Relaxed structures: LaRu3Si2

In LaRu3Si2, every Ru atom was replaced by Fe or Ir. Each began in the structure of LaRu3Si2, and the atoms and the lattice relaxed within its symmetry.

LaRu3Si2 (P6/mmm), relaxed in r2SCAN (GPAW):
{"group": "P6/mmm", "cell": {"a": 5.756, "c": 3.501}, "sites": [["La", "1a", 0, 0, 0], ["Ru", "3g", 0, 0.5, 0.5], ["Si", "2c", "1/3", "2/3", 0]]}

LaFe3Si2 (P6/mmm), spin-polarized, not the ground state, relaxed in PBE (VASP) (doubtful):
{"group": "P6/mmm", "cell": {"a": 5.328, "c": 3.647}, "sites": [["Fe", "3g", 0, 0.5, 0.5], ["La", "1a", 0, 0, 0], ["Si", "2c", "1/3", "2/3", 0]]}

LaIr3Si2 (P6/mmm), unstable to distortion according to a learned potential, relaxed in PBE (VASP):
{"group": "P6/mmm", "cell": {"a": 5.658, "c": 3.692}, "sites": [["Ir", "3g", 0, 0.5, 0.5], ["La", "1a", 0, 0, 0], ["Si", "2c", "1/3", "2/3", 0]]}

LaFe3Si2 (P6/mmm), held on the lattice of LaRu3Si2, spin-polarized, relaxed in PBE (VASP):
{"group": "P6/mmm", "cell": {"a": 5.701, "c": 3.593}, "sites": [["Fe", "3g", 0, 0.5, 0.5], ["La", "1a", 0, 0, 0], ["Si", "2c", "1/3", "2/3", 0]]}
